Relaxed structures: Sn2SiGeO8

In Sn2SiGeO8, a fraction x of the Sn atoms was replaced by Zr. Every composition used one cell of 12 atoms with 2 of these sites, and the atoms and the lattice relaxed.

ZrSnSiGeO8 (Pmmm), unstable to distortion according to a learned potential, relaxed in PBEsol (VASP):
{"group": "Pmmm", "cell": {"a": 3.008, "b": 6.459, "c": 6.624}, "sites": [["Ge", "1d", 0.5, 0, 0.5], ["O", "2m", 0, 0.2788, 0], ["O", "2n", 0, 0.182, 0.5], ["O", "2s", 0.5, 0, 0.1824], ["O", "2t", 0.5, 0.5, 0.3039], ["Si", "1a", 0, 0, 0], ["Sn", "1g", 0, 0.5, 0.5], ["Zr", "1f", 0.5, 0.5, 0]]}

Zr2SiGeO8 (Pmmm), unstable to distortion according to a learned potential, relaxed in r2SCAN (VASP):
{"group": "Pmmm", "cell": {"a": 3.03, "b": 6.505, "c": 6.642}, "sites": [["Ge", "1d", 0.5, 0, 0.5], ["O", "2m", 0, 0.2768, 0], ["O", "2n", 0, 0.1806, 0.5], ["O", "2s", 0.5, 0, 0.183], ["O", "2t", 0.5, 0.5, 0.302], ["Si", "1a", 0, 0, 0], ["Zr", "1f", 0.5, 0.5, 0], ["Zr", "1g", 0, 0.5, 0.5]]}
